Relaxed structures: Ti2SiGe

The amount of In in Ti2SiGe was varied, by putting it in place of one Si atom in cells of 28 and 16 atoms. In each cell the atoms and the lattice relaxed.

In substituting for Si in Ti2SiGe (C2/m), 14.3% In, relaxed in r2SCAN:
{"group": "C2/m", "cell": {"a": 13.766, "b": 7.614, "c": 9.5, "beta": 119.21}, "sites": [["Ge", "2b", 0, 0.5, 0], ["Ge", "4i", 0.0674, 0, 0.4216], ["Ge", "4i", 0.1489, 0.5, 0.8568], ["Ge", "4i", 0.2143, 0, 0.2867], ["In", "2a", 0, 0, 0], ["Si", "4i", 0.0655, 0.5, 0.4374], ["Si", "4i", 0.1455, 0, 0.8569], ["Si", "4i", 0.2232, 0.5, 0.2885], ["Ti", "4f", 0.25, 0.25, 0.5], ["Ti", "8j", 0.0395, 0.2697, 0.227], ["Ti", "8j", 0.1086, 0.2477, 0.6437], ["Ti", "8j", 0.1773, 0.2556, 0.068]]}

In substituting for Si in Ti2SiGe (C2/m), 14.3% In, relaxed in PBEsol:
{"group": "C2/m", "cell": {"a": 13.559, "b": 7.584, "c": 9.444, "beta": 119.2}, "sites": [["Ge", "2b", 0, 0.5, 0], ["Ge", "4i", 0.0679, 0, 0.4222], ["Ge", "4i", 0.1475, 0.5, 0.856], ["Ge", "4i", 0.2152, 0, 0.2871], ["In", "2a", 0, 0, 0], ["Si", "4i", 0.0678, 0.5, 0.4381], ["Si", "4i", 0.1459, 0, 0.8572], ["Si", "4i", 0.2209, 0.5, 0.2885], ["Ti", "4f", 0.25, 0.25, 0.5], ["Ti", "8j", 0.0396, 0.2688, 0.2274], ["Ti", "8j", 0.1086, 0.2474, 0.6435], ["Ti", "8j", 0.1773, 0.2556, 0.0684]]}

In substituting for Si in Ti2SiGe (C2/m), 25% In, relaxed in r2SCAN:
16
Lattice="-3.373 3.8377 -2.8178 -3.373 -3.8377 -2.8178 -4.7794 0 5.7301" pbc="T T T"
Ti -5.108 -1.795 -4.165
Ti -5.108 1.795 -4.165
Si -6.254 0 -2.794
Si -3.358 0 -2.771
Ti -4.568 -1.919 -1.385
Ti -7.401 -1.795 -1.424
Ti -7.401 1.795 -1.424
Ti -4.568 1.919 -1.385
Ge -2.881 0 0.024
Ge -0.054 0 -0.015
Ge -8.644 0 0.071
Ge -5.709 0 0.062
Ti -6.958 -1.919 1.48
Ti -6.958 1.919 1.48
Si -2.404 0 2.818
In -5.271 0 2.889

In substituting for Si in Ti2SiGe (C2/m), 25% In, relaxed in PBEsol:
16
Lattice="-3.3268 3.8213 -2.7795 -3.3268 -3.8213 -2.7795 -4.7492 0 5.6944" pbc="T T T"
Ti -5.041 -1.796 -4.105
Ti -5.041 1.796 -4.105
Si -6.178 0 -2.746
Si -3.332 0 -2.746
Ti -4.514 -1.911 -1.356
Ti -7.315 -1.796 -1.387
Ti -7.315 1.796 -1.387
Ti -4.514 1.911 -1.356
Ge -2.851 0 0.034
Ge -0.041 0 -0.001
Ge -8.552 0 0.101
Ge -5.661 0 0.069
Ti -6.889 -1.911 1.491
Ti -6.889 1.911 1.491
Si -2.369 0 2.814
In -5.225 0 2.881
